Relaxed structures: Sr2TiPbO6

One point defect at a time was put into Sr2TiPbO6: O vacancy (site 1 of 3); O vacancy (site 3 of 3); Pb vacancy. The perfect cell has 40 atoms. Its lattice was held, and the atoms relaxed.

Sr2TiPbO6 (P21/c), relaxed in r2SCAN+rVV10:
{"group": "P2_1/c", "cell": {"a": 5.701, "b": 5.721, "c": 9.857, "beta": 125.13}, "sites": [["O", "4e", 0.193, 0.0144, 0.2623], ["O", "4e", 0.2643, 0.705, 0.0357], ["O", "4e", 0.334, 0.2276, 0.0375], ["Pb", "2a", 0, 0, 0], ["Sr", "4e", 0.2564, 0.0298, 0.7503], ["Ti", "2d", 0.5, 0, 0.5]]}

Sr2TiPbO6 (P21/c), relaxed in HSE06:
{"group": "P2_1/c", "cell": {"a": 5.692, "b": 5.72, "c": 9.85, "beta": 125.13}, "sites": [["O", "4e", 0.1948, 0.0145, 0.2619], ["O", "4e", 0.2639, 0.7064, 0.0345], ["O", "4e", 0.3312, 0.2287, 0.0364], ["Pb", "2a", 0, 0, 0], ["Sr", "4e", 0.2562, 0.0286, 0.7502], ["Ti", "2d", 0.5, 0, 0.5]]}

A neutral O vacancy (site 1 of 3) in Sr2TiPbO6 (P21/c), 40-atom cell, relaxed in r2SCAN:
39
Lattice="5.7132 5.7405 -0.001 -5.7132 5.7405 0.001 -5.6847 0 8.0855" pbc="T T T"
O 1.33 1.773 0.15
Ti -2.864 2.894 0.125
O 1.746 4.428 0.109
O -4.033 4.448 0.226
Ti -2.791 8.615 0.174
O 1.304 7.429 0.255
O -2.604 2.879 1.945
O -2.336 8.49 1.904
Sr -0.118 2.983 2.11
O -6.11 5.631 2.06
O -0.375 5.596 2.062
Sr -2.854 5.75 2.112
Sr 2.811 6.013 2.103
Sr 0.198 8.798 2.129
O 1.614 4.537 3.748
O -4.205 4.577 3.742
O 1.165 7.217 3.695
O -4.507 7.293 3.688
Ti -5.696 5.735 4.042
Pb -2.838 8.59 4.031
Ti 0.023 5.724 4.054
O -7.222 6.873 4.201
O -6.844 4.129 4.328
O -1.076 4.17 4.259
O -1.547 6.887 4.294
Pb -2.936 2.86 4.561
Sr -8.482 5.465 6.038
O -5.318 5.836 5.959
O 0.435 5.865 5.965
Sr -5.646 8.467 6.043
Sr -5.882 2.683 6.124
Sr -2.831 5.777 6.144
O -3.148 8.592 6.142
O -1.36 4.075 7.601
O -7.403 7.13 7.6
O -7.031 4.094 7.802
O -1.617 7.106 7.865
Pb 0.029 5.737 8.073
Pb -5.701 5.757 8.077

A neutral O vacancy (site 1 of 3) in Sr2TiPbO6 (P21/c), 40-atom cell, relaxed in PBEsol:
39
Lattice="5.6896 5.7336 0.0004 -5.6896 5.7336 -0.0004 -5.6592 0 8.0572" pbc="T T T"
Ti -2.853 2.893 0.124
O 1.764 4.444 0.133
O 1.306 1.803 0.164
Ti -2.777 8.605 0.171
O -3.993 4.461 0.257
O 1.282 7.445 0.276
O -2.575 2.864 1.948
O -2.294 8.45 1.891
Sr -0.115 3.003 2.099
O -6.117 5.617 2.058
O -0.405 5.556 2.066
Sr -2.848 5.775 2.105
Sr 2.793 6.03 2.094
Sr 0.206 8.818 2.122
O -4.178 4.59 3.706
O 1.628 4.556 3.72
O 1.139 7.215 3.654
O -4.51 7.296 3.653
Ti -5.672 5.731 4.025
Ti 0.028 5.713 4.043
Pb -2.826 8.579 4.018
O -7.21 6.838 4.204
O -6.79 4.106 4.33
O -1.04 4.146 4.267
O -1.555 6.854 4.304
Pb -2.927 2.857 4.52
O -5.269 5.839 5.934
O 0.471 5.883 5.941
Sr -8.437 5.44 6.011
Sr -5.635 8.426 6.02
Sr -5.863 2.653 6.101
Sr -2.812 5.745 6.129
O -3.164 8.593 6.133
O -7.392 7.115 7.547
O -1.346 4.057 7.553
O -6.99 4.069 7.757
O -1.629 7.091 7.817
Pb 0.033 5.732 8.046
Pb -5.677 5.751 8.053

A neutral O vacancy (site 1 of 3) in Sr2TiPbO6 (P21/c), 40-atom cell, relaxed in r2SCAN+rVV10:
39
Lattice="5.7013 5.7206 -0.0003 -5.7013 5.7206 0.0003 -5.6719 0 8.0621" pbc="T T T"
Ti -2.857 2.883 0.125
O 1.743 4.418 0.114
O 1.322 1.768 0.15
O -4.022 4.437 0.22
Ti -2.787 8.586 0.167
O 1.298 7.407 0.252
O -2.603 2.874 1.944
O -2.326 8.461 1.896
Sr -0.123 2.969 2.101
O -6.097 5.607 2.056
O -0.371 5.587 2.059
Sr -2.846 5.725 2.105
Sr 2.805 5.993 2.096
Sr 0.2 8.761 2.124
O 1.604 4.516 3.734
O -4.193 4.555 3.738
O 1.172 7.196 3.694
O -4.495 7.264 3.671
Ti -5.684 5.715 4.028
Ti 0.022 5.703 4.04
Pb -2.831 8.56 4.015
O -1.084 4.155 4.247
O -7.206 6.86 4.189
O -6.833 4.118 4.315
O -1.539 6.867 4.282
Pb -2.932 2.849 4.572
O -5.305 5.814 5.941
O 0.435 5.839 5.948
Sr -8.466 5.447 6.019
Sr -5.63 8.441 6.02
Sr -5.866 2.675 6.103
Sr -2.823 5.757 6.122
O -3.137 8.558 6.123
O -1.355 4.061 7.575
O -7.387 7.101 7.575
O -7.012 4.078 7.782
O -1.615 7.078 7.849
Pb -5.688 5.739 8.052
Pb 0.029 5.716 8.05

A neutral O vacancy (site 1 of 3) in Sr2TiPbO6 (P21/c), 40-atom cell, relaxed in HSE06:
39
Lattice="5.6922 5.7198 -0.0018 -5.6922 5.7198 0.0018 -5.665 0 8.0581" pbc="T T T"
O 1.339 1.748 0.142
Ti -2.852 2.883 0.123
O 1.725 4.398 0.092
O -4.033 4.422 0.221
O 1.31 7.387 0.249
Ti -2.783 8.584 0.176
O -2.591 2.868 1.926
O -2.346 8.476 1.9
O -6.08 5.611 2.048
O -0.367 5.578 2.046
Sr -0.115 2.97 2.111
Sr -2.842 5.717 2.11
Sr 2.804 5.987 2.103
Sr 0.194 8.758 2.123
O 1.604 4.513 3.74
O -4.199 4.554 3.731
O 1.165 7.185 3.684
O -4.481 7.262 3.681
Ti -5.675 5.715 4.03
Ti 0.023 5.703 4.042
Pb -2.829 8.56 4.021
O -1.074 4.161 4.237
O -7.189 6.852 4.182
O -6.83 4.118 4.312
O -1.539 6.87 4.273
Pb -2.924 2.85 4.543
O -5.306 5.818 5.941
O 0.422 5.84 5.947
Sr -8.454 5.453 6.026
Sr -5.627 8.445 6.031
Sr -5.862 2.681 6.108
Sr -2.823 5.766 6.128
O -3.138 8.563 6.115
O -1.36 4.07 7.583
O -7.361 7.112 7.587
O -7.013 4.091 7.773
O -1.599 7.087 7.834
Pb -5.679 5.734 8.047
Pb 0.027 5.717 8.045

A neutral O vacancy (site 3 of 3) in Sr2TiPbO6 (P21/c), 40-atom cell, relaxed in r2SCAN:
39
Lattice="5.7132 5.7405 -0.001 -5.7132 5.7405 0.001 -5.6847 0 8.0855" pbc="T T T"
Ti -2.807 2.887 0.042
Pb -0.028 5.732 0.072
O 1.31 1.661 0.238
O -4.026 4.418 0.238
O 1.282 7.416 0.249
O 1.683 4.443 0.375
O -2.48 2.756 1.85
Sr 0.113 2.985 1.929
O -2.467 8.481 1.947
Sr -2.972 5.953 1.999
O -6.065 5.699 2.076
Sr 2.89 5.953 2.091
Sr 0.1 8.874 2.052
O -0.506 5.531 2.18
O 1.434 4.507 3.726
O -4.229 4.563 3.748
O -4.604 7.336 3.797
O 1.203 7.337 3.754
Ti 0.146 5.933 3.983
Pb -2.846 8.583 4.028
Pb -2.458 3.188 4.099
Ti -5.721 5.761 4.056
O -6.873 4.116 4.291
O -7.311 6.801 4.28
O -1.585 6.762 4.323
O 0.337 5.653 5.898
Sr -5.691 2.77 6.022
O -5.372 5.791 6
Sr -8.502 5.562 6.057
O -3.196 8.627 6.123
O -3.262 2.984 6.238
Sr -2.924 5.711 6.184
Sr -5.62 8.4 6.192
O -6.987 4.041 7.769
O -7.384 7.037 7.79
O -1.639 7.059 7.766
O -6.992 9.78 7.803
Ti -2.822 2.884 8.035
Pb 0.019 5.737 8.037

A neutral O vacancy (site 3 of 3) in Sr2TiPbO6 (P21/c), 40-atom cell, relaxed in PBEsol:
39
Lattice="5.6896 5.7336 0.0004 -5.6896 5.7336 -0.0004 -5.6592 0 8.0572" pbc="T T T"
Ti -2.798 2.878 0.04
Pb -0.027 5.725 0.076
O 1.298 1.677 0.274
O -3.986 4.425 0.266
O 1.265 7.433 0.264
O 1.698 4.452 0.408
O -2.434 2.731 1.837
Sr 0.113 3.012 1.928
O -2.416 8.464 1.931
Sr -2.961 5.966 1.998
Sr 0.107 8.886 2.046
O -6.073 5.672 2.075
Sr 2.873 5.968 2.088
O -0.53 5.513 2.183
O 1.437 4.52 3.698
O -4.199 4.581 3.708
O 1.196 7.349 3.713
O -4.609 7.345 3.761
Ti -5.697 5.751 4.04
Ti 0.153 5.934 3.967
Pb -2.831 8.572 4.013
Pb -2.468 3.158 4.087
O -6.815 4.092 4.303
O -1.581 6.738 4.329
O -7.299 6.764 4.277
O 0.382 5.686 5.873
Sr -5.686 2.721 6.013
Sr -8.451 5.516 6.041
O -5.324 5.807 5.973
O -3.206 8.636 6.11
O -3.292 3.004 6.227
Sr -2.906 5.667 6.161
Sr -5.604 8.355 6.164
O -6.944 4.021 7.723
O -7.368 7.024 7.734
O -1.645 7.043 7.706
O -6.953 9.756 7.731
Ti -2.812 2.879 8.009
Pb 0.023 5.729 8.013

A neutral O vacancy (site 3 of 3) in Sr2TiPbO6 (P21/c), 40-atom cell, relaxed in r2SCAN+rVV10:
39
Lattice="5.7013 5.7206 -0.0003 -5.7013 5.7206 0.0003 -5.6719 0 8.0621" pbc="T T T"
Ti -2.802 2.88 0.04
Pb -0.029 5.711 0.073
O 1.306 1.656 0.226
O -4.017 4.406 0.235
O 1.279 7.39 0.253
O 1.682 4.428 0.371
O -2.484 2.757 1.855
Sr 0.107 2.966 1.92
O -2.458 8.449 1.937
Sr -2.97 5.928 1.993
Sr 0.105 8.838 2.048
O -6.045 5.685 2.072
Sr 2.884 5.938 2.088
O -0.514 5.503 2.172
O -4.219 4.538 3.746
O 1.433 4.485 3.709
O 1.196 7.304 3.746
O -4.59 7.309 3.786
Ti -5.709 5.742 4.045
Ti 0.138 5.903 3.97
Pb -2.84 8.554 4.016
Pb -2.425 3.204 4.089
O -6.865 4.111 4.278
O -1.586 6.742 4.313
O -7.293 6.796 4.268
O 0.328 5.613 5.881
Sr -5.667 2.766 5.995
Sr -8.49 5.555 6.035
O -5.362 5.768 5.983
O -3.19 8.593 6.11
O -3.243 2.968 6.208
Sr -2.919 5.695 6.17
Sr -5.611 8.375 6.169
O -6.968 4.023 7.743
O -7.37 7.008 7.767
O -1.638 7.032 7.757
O -6.973 9.743 7.786
Ti -2.812 2.874 8.014
Pb 0.019 5.716 8.013

A neutral O vacancy (site 3 of 3) in Sr2TiPbO6 (P21/c), 40-atom cell, relaxed in HSE06:
39
Lattice="5.6922 5.7198 -0.0018 -5.6922 5.7198 0.0018 -5.665 0 8.0581" pbc="T T T"
Ti -2.794 2.876 0.044
Pb -0.026 5.712 0.07
O 1.307 1.647 0.24
O -4.021 4.397 0.227
O 1.28 7.382 0.242
O 1.666 4.423 0.363
O -2.474 2.745 1.836
Sr 0.119 2.974 1.925
O -2.472 8.455 1.949
Sr -2.956 5.929 1.991
Sr 0.094 8.841 2.044
O -6.039 5.674 2.065
Sr 2.882 5.923 2.08
O -0.49 5.514 2.165
O -4.219 4.546 3.737
O 1.426 4.488 3.727
O 1.196 7.306 3.741
O -4.583 7.306 3.789
Ti -5.699 5.741 4.04
Ti 0.146 5.913 3.97
Pb -2.837 8.552 4.016
Pb -2.461 3.166 4.085
O -6.854 4.097 4.274
O -1.581 6.739 4.294
O -7.282 6.77 4.259
O 0.328 5.649 5.882
Sr -5.671 2.772 6.007
Sr -8.47 5.548 6.039
O -5.357 5.771 5.983
O -3.179 8.591 6.095
O -3.247 2.965 6.223
Sr -2.913 5.701 6.16
Sr -5.594 8.374 6.179
O -6.969 4.037 7.748
O -1.627 7.036 7.741
O -7.349 7.017 7.775
O -6.971 9.753 7.782
Ti -2.813 2.873 8.006
Pb 0.019 5.718 8.009

A neutral Pb vacancy in Sr2TiPbO6 (P21/c), 40-atom cell, spin-polarized, relaxed in r2SCAN:
39
Lattice="5.7132 5.7405 -0.001 -5.7132 5.7405 0.001 -5.6847 0 8.0855" pbc="T T T"
Pb -0.002 0.054 0.028
Pb -0.021 5.68 0.004
O 1.203 7.409 0.243
Ti -2.907 8.602 0.177
O 1.204 1.802 0.433
O -3.976 4.462 0.38
O -2.807 3.114 1.748
Sr 2.681 6.075 1.988
O -2.36 8.515 1.959
Sr 0.196 8.873 2.037
O -0.356 5.46 2.089
O -6.167 5.758 2.168
Sr -2.829 5.791 2.18
Sr -0.339 2.861 2.28
O 1.676 4.665 3.775
O -4.478 7.327 3.766
O 0.992 7.351 3.754
O -1.572 1.239 3.884
O -4.19 4.603 3.934
Pb -2.813 8.627 4.049
Ti 0.032 5.581 4.112
Ti -5.584 5.677 4.087
O -1.435 6.944 4.324
O -6.852 4.172 4.375
O -1.065 4.218 4.407
Sr -5.414 2.741 5.907
Sr -8.432 5.648 5.899
Sr -2.737 5.366 5.96
O -5.477 5.929 5.964
O 0.497 5.897 6.03
Sr -5.874 8.418 6.095
O -3.378 8.789 6.115
O -2.828 2.499 6.3
O -6.973 3.993 7.616
O -7.487 7.003 7.841
O -1.762 7.038 7.856
Ti -2.795 8.607 7.885
O -6.934 9.827 7.852
O -3.917 4.437 8.075

A neutral Pb vacancy in Sr2TiPbO6 (P21/c), 40-atom cell, spin-polarized, relaxed in PBEsol:
39
Lattice="5.6896 5.7336 0.0004 -5.6896 5.7336 -0.0004 -5.6592 0 8.0572" pbc="T T T"
Pb -0.01 0.07 0.009
Pb -0.016 5.675 0.015
O 1.787 4.454 0.111
Ti -2.895 8.598 0.203
O 1.184 7.417 0.273
O -3.971 4.462 0.406
O 1.201 1.815 0.466
O -2.755 3.095 1.71
Sr 2.684 6.148 2.045
O -2.274 8.393 1.951
O -0.447 5.473 2.1
Sr 0.226 8.843 2.064
O -6.17 5.744 2.153
Sr -2.869 5.798 2.187
Sr -0.324 2.902 2.336
O 1.623 4.601 3.683
O 1.079 7.23 3.698
O -4.471 7.275 3.729
O -4.19 4.543 3.887
O -7.176 6.953 3.915
Ti 0.024 5.704 4.047
Pb -2.817 8.605 4.041
Ti -5.57 5.675 4.084
O -6.819 4.159 4.362
O -1.03 4.22 4.412
O -1.557 6.864 4.381
Sr -5.363 2.736 5.809
Sr -8.424 5.682 5.811
Sr -2.726 5.296 5.941
O -5.37 5.896 5.947
O 0.514 5.956 5.991
Sr -5.849 8.391 6.076
O -3.416 8.863 6.105
O -2.853 2.568 6.302
O -6.916 3.979 7.553
O -7.452 7.003 7.727
O -1.782 7.019 7.78
Ti -2.756 8.613 7.846
O -6.893 9.802 7.811

A neutral Pb vacancy in Sr2TiPbO6 (P21/c), 40-atom cell, spin-polarized, relaxed in r2SCAN+rVV10:
39
Lattice="5.7013 5.7206 -0.0003 -5.7013 5.7206 0.0003 -5.6719 0 8.0621" pbc="T T T"
Pb -0.001 0.049 0.032
O 1.763 4.427 0.001
Pb -0.023 5.665 0
O 1.206 7.392 0.239
Ti -2.888 8.578 0.174
O 1.203 1.795 0.425
O -3.968 4.447 0.383
O -2.799 3.102 1.759
Sr 2.675 6.051 1.988
O -2.346 8.478 1.953
Sr 0.201 8.832 2.044
O -0.348 5.474 2.086
O -6.161 5.734 2.161
Sr -2.822 5.771 2.173
Sr -0.33 2.86 2.258
O -4.47 7.297 3.746
O 1.662 4.633 3.757
O 1.028 7.322 3.756
O -1.574 1.248 3.884
O -4.182 4.577 3.919
Pb -2.807 8.594 4.037
Ti 0.026 5.566 4.099
Ti -5.571 5.656 4.071
O -1.426 6.928 4.322
O -6.841 4.162 4.367
O -1.079 4.205 4.377
Sr -5.407 2.729 5.903
Sr -2.739 5.355 5.942
Sr -8.421 5.628 5.881
O -5.449 5.91 5.947
O 0.489 5.857 6.013
Sr -5.865 8.394 6.06
O -3.373 8.757 6.098
O -2.825 2.496 6.264
O -6.956 3.978 7.605
O -7.47 6.977 7.805
O -1.758 7.008 7.832
O -6.924 9.784 7.829
Ti -2.802 8.57 7.868
